Relaxed structures: NiAl2O4

In NiAl2O4, one Ni atom in 4 was replaced by Fe, Cu or Sb. All runs used one cell of 28 atoms, in which the atoms and the lattice relaxed.

Fe substituting for Ni in NiAl2O4 (Fd-3m), 1 in 4, spin-polarized, relaxed in PBEsol:
{"group": "P-4m2", "cell": {"a": 5.715, "c": 8.087}, "sites": [["Al", "4j", 0, 0.247, 0.6254], ["Al", "4k", 0.249, 0.5, 0.8765], ["Fe", "1c", 0.5, 0.5, 0.5], ["Ni", "1a", 0, 0, 0], ["Ni", "2g", 0, 0.5, 0.2456], ["O", "4j", 0, 0.2234, 0.3895], ["O", "4j", 0, 0.2793, 0.859], ["O", "4k", 0.2242, 0.5, 0.6367], ["O", "4k", 0.2794, 0.5, 0.1115]]}

Cu substituting for Ni in NiAl2O4 (Fd-3m), 1 in 4, spin-polarized, relaxed in PBEsol:
{"group": "P-4m2", "cell": {"a": 5.711, "c": 8.061}, "sites": [["Al", "4j", 0, 0.2522, 0.6254], ["Al", "4k", 0.2502, 0.5, 0.8746], ["Cu", "1c", 0.5, 0.5, 0.5], ["Ni", "1a", 0, 0, 0], ["Ni", "2g", 0, 0.5, 0.2516], ["O", "4j", 0, 0.2219, 0.3879], ["O", "4j", 0, 0.2761, 0.8645], ["O", "4k", 0.2196, 0.5, 0.642], ["O", "4k", 0.2765, 0.5, 0.1114]]}

Cu substituting for Ni in NiAl2O4 (Fd-3m), 1 in 4, spin-polarized, relaxed in r2SCAN (doubtful: the cells may differ in a second way, such as a distortion that only some of them made, so their differences needn't come from the stated change):
{"group": "P-4m2", "cell": {"a": 5.624, "c": 8.29}, "sites": [["Al", "4j", 0, 0.2516, 0.6247], ["Al", "4k", 0.2502, 0.5, 0.874], ["Cu", "1c", 0.5, 0.5, 0.5], ["Ni", "1a", 0, 0, 0], ["Ni", "2g", 0, 0.5, 0.2509], ["O", "4j", 0, 0.2279, 0.3943], ["O", "4j", 0, 0.27, 0.8571], ["O", "4k", 0.2241, 0.5, 0.6464], ["O", "4k", 0.271, 0.5, 0.105]]}

Sb substituting for Ni in NiAl2O4 (Fd-3m), 1 in 4, spin-polarized, relaxed in PBEsol:
{"group": "P-4m2", "cell": {"a": 5.865, "c": 8.007}, "sites": [["Al", "4j", 0, 0.2406, 0.6319], ["Al", "4k", 0.2458, 0.5, 0.8841], ["Ni", "1a", 0, 0, 0], ["Ni", "2g", 0, 0.5, 0.2396], ["O", "4j", 0, 0.2201, 0.3877], ["O", "4j", 0, 0.2828, 0.8704], ["O", "4k", 0.2037, 0.5, 0.6473], ["O", "4k", 0.2889, 0.5, 0.1178], ["Sb", "1c", 0.5, 0.5, 0.5]]}

Sb substituting for Ni in NiAl2O4 (Fd-3m), 1 in 4, spin-polarized, relaxed in r2SCAN:
{"group": "P-4m2", "cell": {"a": 5.868, "c": 8.005}, "sites": [["Al", "4j", 0, 0.2407, 0.6322], ["Al", "4k", 0.2453, 0.5, 0.8834], ["Ni", "1a", 0, 0, 0], ["Ni", "2g", 0, 0.5, 0.2371], ["O", "4j", 0, 0.2197, 0.3881], ["O", "4j", 0, 0.2852, 0.8691], ["O", "4k", 0.2041, 0.5, 0.6464], ["O", "4k", 0.29, 0.5, 0.1171], ["Sb", "1c", 0.5, 0.5, 0.5]]}
